Computed properties of SrAg4PSb (R3m)

The starting structure is that of SrAg4Sb2 (R-3m), with half of the Sb replaced by P in one ordered arrangement.

We optimised the atoms and lattice with plane-wave PBEsol in VASP, keeping the symmetry. For comparison we relaxed it with the machine-learned potential PET-OMat-S.

Computing times, on virtual CPUs of a shared server
Method | k-points | One run
PBEsol (VASP) | 10×10×10 | 2.9 min on 2 CPUs
PET-OMat-S | n/a | under 1 s on 1 CPU
One run is the wall time to compute the 7-atom cell from scratch, at fixed geometry with those k-points, plus any analysis of its bands, orbitals and charges, which differs between methods.

The density of states is a broadened average over interpolated bands, and can be 20% or more from the value at the Fermi level itself. The formation energy's elemental references include orthorhombic P.

Trigonal, R3m (No. 160, hexagonal axes), with a = 4.549 Å, c = 24.391 Å
P 3a (0, 0, 0.2532)
Sr 3a (0, 0, 0.9927)
Ag 3a (0, 0, 0.1487), 3a (0, 0, 0.8572), 3a (0, 0, 0.4363), 3a (0, 0, 0.5694)
Sb 3a (0, 0, 0.7423)

Property | PBEsol | PET-OMat-S
Formation energy (eV/atom) | −0.290 | −0.276
Volume per atom (Å³) | 20.82 | 22.12
Density of states at E_F (states/eV per atom) | 0.16 | n/a

It has no band gap in PBEsol.

At 0 K, PET-OMat-S finds it unstable against strain.